Relaxed structures: Bi5SbSe2Te7

Biaxial strain was applied to Bi5SbSe2Te7 in the (0001) plane. Positive strain is tensile. Indices refer to the conventional cell of the ordered crystal (P3m1). The atoms and the rest of the lattice relaxed, so that the only stress is the imposed one.

Bi5SbSe2Te7 (P3m1), relaxed in rVV10:
{"group": "P3m1", "cell": {"a": 4.415, "c": 30.496}, "sites": [["Bi", "1a", 0, 0, 0.3922], ["Bi", "1a", 0, 0, 0.6], ["Bi", "1b", "1/3", "2/3", 0.0687], ["Bi", "1c", "2/3", "1/3", 0.7378], ["Bi", "1c", "2/3", "1/3", 0.9462], ["Sb", "1b", "1/3", "2/3", 0.2572], ["Se", "1a", 0, 0, 0.0078], ["Se", "1c", "2/3", "1/3", 0.1179], ["Te", "1a", 0, 0, 0.202], ["Te", "1a", 0, 0, 0.7961], ["Te", "1b", "1/3", "2/3", 0.4509], ["Te", "1b", "1/3", "2/3", 0.6693], ["Te", "1b", "1/3", "2/3", 0.888], ["Te", "1c", "2/3", "1/3", 0.3239], ["Te", "1c", "2/3", "1/3", 0.5419]]}

Bi5SbSe2Te7 (P3m1), -0.5% biaxial strain in the (0001) plane, relaxed in r2SCAN+D3(BJ):
{"group": "P3m1", "cell": {"a": 4.296, "c": 30.993}, "sites": [["Bi", "1a", 0, 0, 0.3904], ["Bi", "1a", 0, 0, 0.6017], ["Bi", "1b", "1/3", "2/3", 0.0673], ["Bi", "1c", "2/3", "1/3", 0.736], ["Bi", "1c", "2/3", "1/3", 0.9476], ["Sb", "1b", "1/3", "2/3", 0.2596], ["Se", "1a", 0, 0, 0.0077], ["Se", "1c", "2/3", "1/3", 0.115], ["Te", "1a", 0, 0, 0.2057], ["Te", "1a", 0, 0, 0.7928], ["Te", "1b", "1/3", "2/3", 0.4475], ["Te", "1b", "1/3", "2/3", 0.6692], ["Te", "1b", "1/3", "2/3", 0.8909], ["Te", "1c", "2/3", "1/3", 0.3236], ["Te", "1c", "2/3", "1/3", 0.5451]]}

Bi5SbSe2Te7 (P3m1), -0.5% biaxial strain in the (0001) plane, relaxed in rVV10:
{"group": "P3m1", "cell": {"a": 4.393, "c": 30.662}, "sites": [["Bi", "1a", 0, 0, 0.3922], ["Bi", "1a", 0, 0, 0.6001], ["Bi", "1b", "1/3", "2/3", 0.0686], ["Bi", "1c", "2/3", "1/3", 0.7377], ["Bi", "1c", "2/3", "1/3", 0.9462], ["Sb", "1b", "1/3", "2/3", 0.2574], ["Se", "1a", 0, 0, 0.0078], ["Se", "1c", "2/3", "1/3", 0.118], ["Te", "1a", 0, 0, 0.2021], ["Te", "1a", 0, 0, 0.796], ["Te", "1b", "1/3", "2/3", 0.4508], ["Te", "1b", "1/3", "2/3", 0.6693], ["Te", "1b", "1/3", "2/3", 0.888], ["Te", "1c", "2/3", "1/3", 0.3239], ["Te", "1c", "2/3", "1/3", 0.5419]]}

Bi5SbSe2Te7 (P3m1), +0.5% biaxial strain in the (0001) plane, relaxed in r2SCAN+D3(BJ):
{"group": "P3m1", "cell": {"a": 4.339, "c": 30.644}, "sites": [["Bi", "1a", 0, 0, 0.3905], ["Bi", "1a", 0, 0, 0.6016], ["Bi", "1b", "1/3", "2/3", 0.0675], ["Bi", "1c", "2/3", "1/3", 0.7362], ["Bi", "1c", "2/3", "1/3", 0.9476], ["Sb", "1b", "1/3", "2/3", 0.2593], ["Se", "1a", 0, 0, 0.0078], ["Se", "1c", "2/3", "1/3", 0.115], ["Te", "1a", 0, 0, 0.2054], ["Te", "1a", 0, 0, 0.793], ["Te", "1b", "1/3", "2/3", 0.4476], ["Te", "1b", "1/3", "2/3", 0.6692], ["Te", "1b", "1/3", "2/3", 0.8909], ["Te", "1c", "2/3", "1/3", 0.3235], ["Te", "1c", "2/3", "1/3", 0.545]]}

Bi5SbSe2Te7 (P3m1), +0.5% biaxial strain in the (0001) plane, relaxed in rVV10:
{"group": "P3m1", "cell": {"a": 4.437, "c": 30.321}, "sites": [["Bi", "1a", 0, 0, 0.3923], ["Bi", "1a", 0, 0, 0.5999], ["Bi", "1b", "1/3", "2/3", 0.0687], ["Bi", "1c", "2/3", "1/3", 0.738], ["Bi", "1c", "2/3", "1/3", 0.9461], ["Sb", "1b", "1/3", "2/3", 0.2571], ["Se", "1a", 0, 0, 0.0078], ["Se", "1c", "2/3", "1/3", 0.1179], ["Te", "1a", 0, 0, 0.2019], ["Te", "1a", 0, 0, 0.7962], ["Te", "1b", "1/3", "2/3", 0.451], ["Te", "1b", "1/3", "2/3", 0.6693], ["Te", "1b", "1/3", "2/3", 0.8879], ["Te", "1c", "2/3", "1/3", 0.3239], ["Te", "1c", "2/3", "1/3", 0.5418]]}

Bi5SbSe2Te7 (P3m1), +1% biaxial strain in the (0001) plane, relaxed in r2SCAN+D3(BJ):
{"group": "P3m1", "cell": {"a": 4.36, "c": 30.467}, "sites": [["Bi", "1a", 0, 0, 0.3905], ["Bi", "1a", 0, 0, 0.6015], ["Bi", "1b", "1/3", "2/3", 0.0676], ["Bi", "1c", "2/3", "1/3", 0.7363], ["Bi", "1c", "2/3", "1/3", 0.9476], ["Sb", "1b", "1/3", "2/3", 0.2591], ["Se", "1a", 0, 0, 0.0079], ["Se", "1c", "2/3", "1/3", 0.115], ["Te", "1a", 0, 0, 0.2052], ["Te", "1a", 0, 0, 0.7931], ["Te", "1b", "1/3", "2/3", 0.4476], ["Te", "1b", "1/3", "2/3", 0.6692], ["Te", "1b", "1/3", "2/3", 0.8909], ["Te", "1c", "2/3", "1/3", 0.3235], ["Te", "1c", "2/3", "1/3", 0.5449]]}

Bi5SbSe2Te7 (P3m1), +1% biaxial strain in the (0001) plane, relaxed in rVV10:
{"group": "P3m1", "cell": {"a": 4.459, "c": 30.147}, "sites": [["Bi", "1a", 0, 0, 0.3923], ["Bi", "1a", 0, 0, 0.5998], ["Bi", "1b", "1/3", "2/3", 0.0688], ["Bi", "1c", "2/3", "1/3", 0.7381], ["Bi", "1c", "2/3", "1/3", 0.9461], ["Sb", "1b", "1/3", "2/3", 0.257], ["Se", "1a", 0, 0, 0.0079], ["Se", "1c", "2/3", "1/3", 0.1179], ["Te", "1a", 0, 0, 0.2018], ["Te", "1a", 0, 0, 0.7963], ["Te", "1b", "1/3", "2/3", 0.4511], ["Te", "1b", "1/3", "2/3", 0.6694], ["Te", "1b", "1/3", "2/3", 0.888], ["Te", "1c", "2/3", "1/3", 0.3239], ["Te", "1c", "2/3", "1/3", 0.5417]]}

Bi5SbSe2Te7 (P3m1), +1% biaxial strain in the (0001) plane, other dimensions held, relaxed in r2SCAN+D3(BJ):
{"group": "P3m1", "cell": {"a": 4.36, "c": 30.81}, "sites": [["Bi", "1a", 0, 0, 0.3901], ["Bi", "1a", 0, 0, 0.602], ["Bi", "1b", "1/3", "2/3", 0.0672], ["Bi", "1c", "2/3", "1/3", 0.7358], ["Bi", "1c", "2/3", "1/3", 0.948], ["Sb", "1b", "1/3", "2/3", 0.2596], ["Se", "1a", 0, 0, 0.0078], ["Se", "1c", "2/3", "1/3", 0.1142], ["Te", "1a", 0, 0, 0.2062], ["Te", "1a", 0, 0, 0.792], ["Te", "1b", "1/3", "2/3", 0.4466], ["Te", "1b", "1/3", "2/3", 0.6692], ["Te", "1b", "1/3", "2/3", 0.8918], ["Te", "1c", "2/3", "1/3", 0.3235], ["Te", "1c", "2/3", "1/3", 0.5459]]}

Bi5SbSe2Te7 (P3m1), +1% biaxial strain in the (0001) plane, other dimensions held, relaxed in rVV10:
{"group": "P3m1", "cell": {"a": 4.459, "c": 30.493}, "sites": [["Bi", "1a", 0, 0, 0.392], ["Bi", "1a", 0, 0, 0.6002], ["Bi", "1b", "1/3", "2/3", 0.0686], ["Bi", "1c", "2/3", "1/3", 0.7377], ["Bi", "1c", "2/3", "1/3", 0.9464], ["Sb", "1b", "1/3", "2/3", 0.2573], ["Se", "1a", 0, 0, 0.0079], ["Se", "1c", "2/3", "1/3", 0.1173], ["Te", "1a", 0, 0, 0.2025], ["Te", "1a", 0, 0, 0.7954], ["Te", "1b", "1/3", "2/3", 0.4502], ["Te", "1b", "1/3", "2/3", 0.6693], ["Te", "1b", "1/3", "2/3", 0.8888], ["Te", "1c", "2/3", "1/3", 0.3238], ["Te", "1c", "2/3", "1/3", 0.5426]]}
